Relaxed structures: NiS2

In NiS2, one Ni atom in 8 was replaced by Sn or Pt. All runs used one cell of 24 atoms, in which the atoms and the lattice relaxed.

Sn substituting for Ni in NiS2 (Pa-3), 1 in 8, relaxed in PBEsol (VASP):
{"group": "R-3", "cell": {"a": 7.976, "c": 19.467}, "sites": [["Ni", "3b", 0, 0, 0.5], ["Ni", "9d", 0, 0.5, 0.5], ["Ni", "9e", 0, 0.5, 0], ["S", "6c", 0, 0, 0.1954], ["S", "6c", 0, 0, 0.3025], ["S", "18f", 0.0217, 0.2864, 0.0715], ["S", "18f", 0.0221, 0.2593, 0.5656], ["Sn", "3a", 0, 0, 0]]}

Pt substituting for Ni in NiS2 (Pa-3), 1 in 8, spin-polarized, relaxed in PBEsol (VASP):
{"group": "R-3", "cell": {"a": 7.862, "c": 19.28}, "sites": [["Ni", "3b", 0, 0, 0.5], ["Ni", "9d", 0, 0.5, 0.5], ["Ni", "9e", 0, 0.5, 0], ["Pt", "3a", 0, 0, 0], ["S", "6c", 0, 0, 0.1959], ["S", "6c", 0, 0, 0.304], ["S", "18f", 0.0187, 0.2599, 0.565], ["S", "18f", 0.0229, 0.2689, 0.0674]]}
